Relaxed structures: PbCdSTe

In PbCdSTe at 0.5 GPa, every Cd atom was replaced by Be, Zn or Hg. Each began in the structure of PbCdSTe, and the atoms and the lattice relaxed at 0.5 GPa within its symmetry.

PbCdSTe (R3m), at 0.5 GPa, relaxed in r2SCAN (VASP):
{"group": "R3m", "cell": {"a": 4.249, "c": 41.439}, "sites": [["Cd", "3a", 0, 0, 0.4964], ["Cd", "3a", 0, 0, 0.7448], ["Pb", "3a", 0, 0, 0.0032], ["Pb", "3a", 0, 0, 0.2547], ["S", "3a", 0, 0, 0.3783], ["S", "3a", 0, 0, 0.6294], ["Te", "3a", 0, 0, 0.1212], ["Te", "3a", 0, 0, 0.8721]]}

PbBeSTe (R3m), at 0.5 GPa, relaxed in r2SCAN (VASP):
{"group": "R3m", "cell": {"a": 3.609, "c": 50.535}, "sites": [["Be", "3a", 0, 0, 0.4975], ["Be", "3a", 0, 0, 0.7337], ["Pb", "3a", 0, 0, 0.2497], ["Pb", "3a", 0, 0, 0.9959], ["S", "3a", 0, 0, 0.3975], ["S", "3a", 0, 0, 0.6262], ["Te", "3a", 0, 0, 0.1358], ["Te", "3a", 0, 0, 0.8637]]}

PbBeSTe (R3m), at 0.5 GPa, relaxed in PBEsol (VASP):
{"group": "R3m", "cell": {"a": 3.558, "c": 48.875}, "sites": [["Be", "3a", 0, 0, 0.4959], ["Be", "3a", 0, 0, 0.7362], ["Pb", "3a", 0, 0, 0.2511], ["Pb", "3a", 0, 0, 0.9989], ["S", "3a", 0, 0, 0.3974], ["S", "3a", 0, 0, 0.6266], ["Te", "3a", 0, 0, 0.1321], ["Te", "3a", 0, 0, 0.8618]]}

PbZnSTe (R3m), at 0.5 GPa, relaxed in r2SCAN (VASP):
{"group": "R3m", "cell": {"a": 4.131, "c": 41.029}, "sites": [["Pb", "3a", 0, 0, 0.0078], ["Pb", "3a", 0, 0, 0.2545], ["S", "3a", 0, 0, 0.3795], ["S", "3a", 0, 0, 0.626], ["Te", "3a", 0, 0, 0.1179], ["Te", "3a", 0, 0, 0.8637], ["Zn", "3a", 0, 0, 0.4989], ["Zn", "3a", 0, 0, 0.7517]]}

PbZnSTe (R3m), at 0.5 GPa, relaxed in PBEsol (VASP):
{"group": "R3m", "cell": {"a": 4.048, "c": 40.231}, "sites": [["Pb", "3a", 0, 0, 0.0059], ["Pb", "3a", 0, 0, 0.2525], ["S", "3a", 0, 0, 0.3837], ["S", "3a", 0, 0, 0.6295], ["Te", "3a", 0, 0, 0.1211], ["Te", "3a", 0, 0, 0.8662], ["Zn", "3a", 0, 0, 0.4943], ["Zn", "3a", 0, 0, 0.7469]]}

PbHgSTe (R3m), at 0.5 GPa, relaxed in r2SCAN (VASP):
{"group": "R3m", "cell": {"a": 4.277, "c": 41.291}, "sites": [["Hg", "3a", 0, 0, 0.497], ["Hg", "3a", 0, 0, 0.7464], ["Pb", "3a", 0, 0, 0.0041], ["Pb", "3a", 0, 0, 0.2557], ["S", "3a", 0, 0, 0.3755], ["S", "3a", 0, 0, 0.6283], ["Te", "3a", 0, 0, 0.1207], ["Te", "3a", 0, 0, 0.8723]]}

PbHgSTe (R3m), at 0.5 GPa, relaxed in PBEsol (VASP):
{"group": "R3m", "cell": {"a": 4.217, "c": 40.773}, "sites": [["Hg", "3a", 0, 0, 0.4965], ["Hg", "3a", 0, 0, 0.7457], ["Pb", "3a", 0, 0, 0.0039], ["Pb", "3a", 0, 0, 0.2556], ["S", "3a", 0, 0, 0.3763], ["S", "3a", 0, 0, 0.6288], ["Te", "3a", 0, 0, 0.1208], ["Te", "3a", 0, 0, 0.8723]]}
